MgInGaSiO6 (R3)

MgInGaSiO6 was modelled from MgIn2SnO6 (R3) by replacing 50% of the In by Al in an ordered pattern, then replacing Sn by Si, then replacing Al by Ga.

Method
VASP relaxed the cell in HSE06, with PBE PAW potentials (O, Mg, Si, Ga_d, In_d), a 520 eV cutoff, Gaussian smearing of 0.02 eV, 25% exact exchange screened at 0.2 1/Å, and energies, forces and stresses corrected to twice the k-points along each axis by r2SCAN's change. That geometry also served for RPA@r2SCAN (VASP). A copy was also relaxed with r2SCAN (VASP).

Computing times, on virtual CPUs of a shared AMD EPYC server
Method | k-points | One run
HSE06 (VASP) | 3×3×3 | 3.9 min on 6 CPUs
r2SCAN (VASP) | 6×6×6 | 3.1 min on 1 CPU
mBJ (VASP) | 6×6×6 | 5.5 min on 1 CPU
HSE12s (VASP) | 3×3×3 | 4.4 min on 6 CPUs
RPA@r2SCAN (VASP) | n/a | 46 min on 16 CPUs
HSE06+BSE (VASP) | 6×6×6 | 14 min on 16 CPUs
One run is the wall time to compute the 10-atom cell from scratch, at fixed geometry with those k-points, plus any analysis of its bands, orbitals and charges, which differs between methods. Semilocal runs correct the energies, forces and stresses of HSE06 (VASP) and HSE12s (VASP) for a coarse k-mesh, and a single run's time leaves them out. The time of a method with +BSE in its name includes its semilocal bands and screening, but not the run whose gap it borrows. The RPA's time for a cell covers about twenty starts of its program, on the primitive cell and several k-meshes, which count as one run.

The RPA's numerical error is about 5 meV per atom in a crystal with a clear gap and 15 in one without, or at times three times that, so it doesn't resolve smaller differences. The HSE06 k-mesh is coarse, which can put its gap about 0.05 eV off.

Structure
{"space_group": "R3 (No. 146, hexagonal axes)", "abc_angstrom": [4.99, 4.99, 13.698], "angles": [90, 90, 120], "sites": [["O", "9b", 0.043, 0.6652, 0.2612], ["O", "9b", 0.0603, 0.3405, 0.1101], ["Mg", "3a", 0, 0, 0.9966], ["Ga", "3a", 0, 0, 0.2071], ["In", "3a", 0, 0, 0.7219], ["Si", "3a", 0, 0, 0.512]]}

Properties
Property | Method and value
Band gap (eV) | HSE06 gives 4.80, r2SCAN gives 3.68
Formation energy (eV/atom) | HSE06 gives −2.305, r2SCAN gives −2.459, RPA@r2SCAN gives −2.472
Volume per atom (Å³) | HSE06 gives 9.84, r2SCAN gives 9.88
Harmonic-mean electron mass (m_e) | HSE06 gives 0.328, r2SCAN gives 0.327

In HSE06 the gap is indirect; the conduction edge is mainly In s and O s. Excitons were added by the Bethe-Salpeter equation (HSE06+BSE, in VASP), on PBEsol bands moved rigidly to the gap of HSE06. The equation's k-mesh and limited bands can put its refractive index 5% off, or 10% near the absorption edge. HSE06's gap is often 1 to 3 eV too narrow in a wide-gap crystal, and about 1 eV in a thin film, which puts the excitons too low by as much, and an index up to 15% too high. In HSE06+BSE, the mean refractive index at 589 nm is 1.99.

Stability
At 0 K, the machine-learned potential MACE-MPA-0 finds no imaginary vibration in a supercell of 80 atoms.